Relaxed structures: PtAg3

In PtAg3, one Ag atom in 24 (site 1 of 2) was replaced by Cu or Au. All runs used one cell of 32 atoms, in which the atoms and the lattice relaxed.

PtAg3 (I4/mmm), relaxed in r2SCAN+D3(BJ)-ATM:
{"group": "I4/mmm", "cell": {"a": 4.066, "c": 7.962}, "sites": [["Ag", "2b", 0, 0, 0.5], ["Ag", "4d", 0, 0.5, 0.25], ["Pt", "2a", 0, 0, 0]]}

Cu substituting for Ag (site 1 of 2) in PtAg3 (I4/mmm), 1 in 24, relaxed in r2SCAN:
{"group": "I4/mmm", "cell": {"a": 8.115, "c": 16.019}, "sites": [["Ag", "2a", 0, 0, 0], ["Ag", "4c", 0, 0.5, 0], ["Ag", "8f", 0.25, 0.25, 0.25], ["Ag", "16n", 0, 0.2465, 0.3754], ["Ag", "16n", 0, 0.251, 0.1238], ["Cu", "2b", 0, 0, 0.5], ["Pt", "4d", 0, 0.5, 0.25], ["Pt", "4e", 0, 0, 0.2482], ["Pt", "8h", 0.2435, 0.2435, 0.5]]}

Cu substituting for Ag (site 1 of 2) in PtAg3 (I4/mmm), 1 in 24, relaxed in PBEsol:
{"group": "I4/mmm", "cell": {"a": 8.04, "c": 15.807}, "sites": [["Ag", "2a", 0, 0, 0], ["Ag", "4c", 0, 0.5, 0], ["Ag", "8f", 0.25, 0.25, 0.25], ["Ag", "16n", 0, 0.2466, 0.3756], ["Ag", "16n", 0, 0.2509, 0.124], ["Cu", "2b", 0, 0, 0.5], ["Pt", "4d", 0, 0.5, 0.25], ["Pt", "4e", 0, 0, 0.2485], ["Pt", "8h", 0.2445, 0.2445, 0.5]]}

Cu substituting for Ag (site 1 of 2) in PtAg3 (I4/mmm), 1 in 24, relaxed in r2SCAN+D3(BJ)-ATM:
{"group": "I4/mmm", "cell": {"a": 8.085, "c": 15.961}, "sites": [["Ag", "2a", 0, 0, 0], ["Ag", "4c", 0, 0.5, 0], ["Ag", "8f", 0.25, 0.25, 0.25], ["Ag", "16n", 0, 0.2465, 0.3754], ["Ag", "16n", 0, 0.251, 0.1238], ["Cu", "2b", 0, 0, 0.5], ["Pt", "4d", 0, 0.5, 0.25], ["Pt", "4e", 0, 0, 0.2482], ["Pt", "8h", 0.2436, 0.2436, 0.5]]}

Au substituting for Ag (site 1 of 2) in PtAg3 (I4/mmm), 1 in 24, relaxed in r2SCAN:
{"group": "I4/mmm", "cell": {"a": 8.15, "c": 16.037}, "sites": [["Ag", "2a", 0, 0, 0], ["Ag", "4c", 0, 0.5, 0], ["Ag", "8f", 0.25, 0.25, 0.25], ["Ag", "16n", 0, 0.2502, 0.3744], ["Ag", "16n", 0, 0.2502, 0.1246], ["Au", "2b", 0, 0, 0.5], ["Pt", "4d", 0, 0.5, 0.25], ["Pt", "4e", 0, 0, 0.249], ["Pt", "8h", 0.2492, 0.2492, 0.5]]}

Au substituting for Ag (site 1 of 2) in PtAg3 (I4/mmm), 1 in 24, relaxed in PBEsol:
{"group": "I4/mmm", "cell": {"a": 8.073, "c": 15.825}, "sites": [["Ag", "2a", 0, 0, 0], ["Ag", "4c", 0, 0.5, 0], ["Ag", "8f", 0.25, 0.25, 0.25], ["Ag", "16n", 0, 0.2501, 0.1247], ["Ag", "16n", 0, 0.2502, 0.3745], ["Au", "2b", 0, 0, 0.5], ["Pt", "4d", 0, 0.5, 0.25], ["Pt", "4e", 0, 0, 0.2492], ["Pt", "8h", 0.2494, 0.2494, 0.5]]}

Au substituting for Ag (site 1 of 2) in PtAg3 (I4/mmm), 1 in 24, relaxed in r2SCAN+D3(BJ)-ATM:
{"group": "I4/mmm", "cell": {"a": 8.121, "c": 15.976}, "sites": [["Ag", "2a", 0, 0, 0], ["Ag", "4c", 0, 0.5, 0], ["Ag", "8f", 0.25, 0.25, 0.25], ["Ag", "16n", 0, 0.2502, 0.1247], ["Ag", "16n", 0, 0.2502, 0.3744], ["Au", "2b", 0, 0, 0.5], ["Pt", "4d", 0, 0.5, 0.25], ["Pt", "4e", 0, 0, 0.2491], ["Pt", "8h", 0.2493, 0.2493, 0.5]]}
